Relaxed structures: Ga3TeSe2

Biaxial strain was applied to Ga3TeSe2 in the (001) plane. Positive strain is tensile. Indices refer to the conventional cell of the ordered crystal (Cm). The atoms and the rest of the lattice relaxed, so that the only stress is the imposed one.

Ga3TeSe2 (Cm), -1.2% biaxial strain in the (001) plane, relaxed in PBE+D3(BJ) (VASP):
{"group": "Cm", "cell": {"a": 16.089, "b": 3.841, "c": 12.159, "beta": 124.47}, "sites": [["Ga", "2a", 0.0666, 0, 0.982], ["Ga", "2a", 0.1012, 0.5, 0.3511], ["Ga", "2a", 0.2422, 0.5, 0.3289], ["Ga", "2a", 0.2572, 0, 0.6716], ["Ga", "2a", 0.3985, 0, 0.6485], ["Ga", "2a", 0.4342, 0.5, 0.021], ["Se", "2a", 0.0716, 0.5, 0.8551], ["Se", "2a", 0.1375, 0.5, 0.5778], ["Se", "2a", 0.4165, 0.5, 0.5333], ["Se", "2a", 0.4824, 0.5, 0.2548], ["Te", "2a", 0.2581, 0, 0.1932], ["Te", "2a", 0.2981, 0, 0.9169]]}

Ga3TeSe2 (Cm), -2.4% biaxial strain in the (001) plane, relaxed in PBE+D3(BJ) (VASP):
{"group": "Cm", "cell": {"a": 15.894, "b": 3.795, "c": 12.097, "beta": 123.64}, "sites": [["Ga", "2a", 0.0653, 0, 0.9769], ["Ga", "2a", 0.101, 0.5, 0.3527], ["Ga", "2a", 0.2427, 0.5, 0.3273], ["Ga", "2a", 0.2574, 0, 0.6708], ["Ga", "2a", 0.399, 0, 0.6468], ["Ga", "2a", 0.4329, 0.5, 0.0186], ["Se", "2a", 0.0188, 0, 0.7438], ["Se", "2a", 0.0826, 0, 0.4698], ["Se", "2a", 0.3636, 0, 0.4203], ["Se", "2a", 0.4281, 0, 0.1476], ["Te", "2a", 0.2026, 0.5, 0.0823], ["Te", "2a", 0.2419, 0.5, 0.809]]}

Ga3TeSe2 (Cm), -3.6% biaxial strain in the (001) plane, relaxed in PBE+D3(BJ) (VASP):
{"group": "Cm", "cell": {"a": 15.699, "b": 3.748, "c": 12.04, "beta": 122.77}, "sites": [["Ga", "2a", 0.0649, 0, 0.9748], ["Ga", "2a", 0.1004, 0.5, 0.354], ["Ga", "2a", 0.2423, 0.5, 0.3261], ["Ga", "2a", 0.2572, 0, 0.6705], ["Ga", "2a", 0.3992, 0, 0.6444], ["Ga", "2a", 0.4326, 0.5, 0.0194], ["Se", "2a", 0.02, 0, 0.7424], ["Se", "2a", 0.0819, 0, 0.4731], ["Se", "2a", 0.3644, 0, 0.4182], ["Se", "2a", 0.4279, 0, 0.1503], ["Te", "2a", 0.2032, 0.5, 0.0815], ["Te", "2a", 0.2421, 0.5, 0.8113]]}

Ga3TeSe2 (Cm), -3.6% biaxial strain in the (001) plane, other dimensions held, relaxed in PBE+D3(BJ) (VASP):
{"group": "Cm", "cell": {"a": 15.698, "b": 3.748, "c": 12.067, "beta": 124.2}, "sites": [["Ga", "2a", 0.0661, 0, 0.9776], ["Ga", "2a", 0.1008, 0.5, 0.3524], ["Ga", "2a", 0.2437, 0.5, 0.3279], ["Ga", "2a", 0.2562, 0, 0.6699], ["Ga", "2a", 0.3992, 0, 0.6472], ["Ga", "2a", 0.4323, 0.5, 0.0176], ["Se", "2a", 0.0212, 0, 0.7457], ["Se", "2a", 0.0791, 0, 0.4672], ["Se", "2a", 0.367, 0, 0.4228], ["Se", "2a", 0.4258, 0, 0.1456], ["Te", "2a", 0.206, 0.5, 0.0847], ["Te", "2a", 0.2387, 0.5, 0.8071]]}
